Cubic Sn6SiS8 from first principles

Sn6SiS8 was derived from Sn6SiO8 (F-43m) by replacing O by S.

Structure relaxed by r2SCAN+rVV10 in our DFT code. Also run on that structure: the hybrid HSE06 (our DFT code) and the hybrid HSE03 (VASP). Relaxed separately: rVV10 (our DFT code).

Computing times, on virtual CPUs of a shared AMD EPYC server
Method | k-points | One run
r2SCAN+rVV10 (our DFT code) | 6×6×6 | 70 s on 2 CPUs
rVV10 (our DFT code) | 6×6×6 | 65 s on 1 CPU
r2SCAN (our DFT code) | 6×6×6 | 75 s on 1 CPU
HSE06 (our DFT code) | 3×3×3 | 58 s on 2 CPUs
HSE03 (VASP) | 3×3×3 | not given
One run is the wall time to compute the 15-atom cell from scratch, at fixed geometry with those k-points, plus any analysis of its bands, orbitals and charges, which differs between methods.

A machine-learned potential finds that this structure, once disturbed, distorts and gains at least 30 meV per atom. The formation energy's elemental references include the S8 molecule. HSE03 is the screened hybrid HSE with about the range that was first printed for it, which is shorter than HSE06's.

Band gap (eV): r2SCAN+rVV10 gives 2.00, HSE06 gives 2.45, rVV10 gives 1.63, HSE03 gives 2.27
Formation energy (eV/atom): r2SCAN+rVV10 gives −0.509, rVV10 gives −0.518
Volume per atom (Å³): r2SCAN+rVV10 gives 30.70, rVV10 gives 31.38
Bulk modulus (GPa): rVV10 gives 14
Harmonic-mean electron mass (m_e): r2SCAN+rVV10 gives 0.398, rVV10 gives 0.383
Shear modulus (GPa): rVV10 gives 9
Debye temperature from elasticity (K): rVV10 gives 163

In r2SCAN+rVV10 the valence edge is mainly S p and Sn s; the conduction edge is mainly Sn p.

At 0 K, r2SCAN+rVV10 finds it unstable, with imaginary vibration at the zone centre (down to 33i cm⁻¹).

{"space_group": "F-43m (No. 216)", "abc_angstrom": [12.258, 12.258, 12.258], "angles": [90, 90, 90], "sites": [["S", "16e", 0.1509, 0.1509, 0.8491], ["S", "16e", 0.1178, 0.1178, 0.1178], ["Si", "4d", 0.25, 0.25, 0.75], ["Sn", "24f", 0, 0, 0.2456]]}

Si has 4 S at 2.10 Å; Sn has 4 S at 2.57 to 2.86 Å.